Relaxed structures: TaCuS2

Biaxial strain was applied to TaCuS2 in the (0001) plane. Positive strain is tensile. Indices refer to the conventional cell of the ordered crystal (P63mc). The atoms and the rest of the lattice relaxed, so that the only stress is the imposed one.

TaCuS2 (P63mc), -3% biaxial strain in the (0001) plane, relaxed in PBE (VASP):
{"group": "P6_3mc", "cell": {"a": 3.275, "c": 13.639}, "sites": [["Cu", "2b", "1/3", "2/3", 0.5329], ["S", "2b", "1/3", "2/3", 0.135], ["S", "2b", "1/3", "2/3", 0.371], ["Ta", "2b", "1/3", "2/3", 0.7551]]}

TaCuS2 (P63mc), -1.5% biaxial strain in the (0001) plane, relaxed in PBE (VASP):
{"group": "P6_3mc", "cell": {"a": 3.325, "c": 13.482}, "sites": [["Cu", "2b", "1/3", "2/3", 0.5344], ["S", "2b", "1/3", "2/3", 0.1345], ["S", "2b", "1/3", "2/3", 0.3705], ["Ta", "2b", "1/3", "2/3", 0.7546]]}

TaCuS2 (P63mc), +1.5% biaxial strain in the (0001) plane, relaxed in PBE (VASP):
{"group": "P6_3mc", "cell": {"a": 3.426, "c": 13.204}, "sites": [["Cu", "2b", "1/3", "2/3", 0.5369], ["S", "2b", "1/3", "2/3", 0.1337], ["S", "2b", "1/3", "2/3", 0.3694], ["Ta", "2b", "1/3", "2/3", 0.754]]}

TaCuS2 (P63mc), +3% biaxial strain in the (0001) plane, relaxed in PBE (VASP):
{"group": "P6_3mc", "cell": {"a": 3.477, "c": 13.084}, "sites": [["Cu", "2b", "1/3", "2/3", 0.5379], ["S", "2b", "1/3", "2/3", 0.1334], ["S", "2b", "1/3", "2/3", 0.3689], ["Ta", "2b", "1/3", "2/3", 0.7538]]}

TaCuS2 (P63mc), +3% biaxial strain in the (0001) plane, other dimensions held, relaxed in PBE (VASP):
{"group": "P6_3mc", "cell": {"a": 3.477, "c": 13.337}, "sites": [["Cu", "2b", "1/3", "2/3", 0.537], ["S", "2b", "1/3", "2/3", 0.1349], ["S", "2b", "1/3", "2/3", 0.3683], ["Ta", "2b", "1/3", "2/3", 0.7539]]}
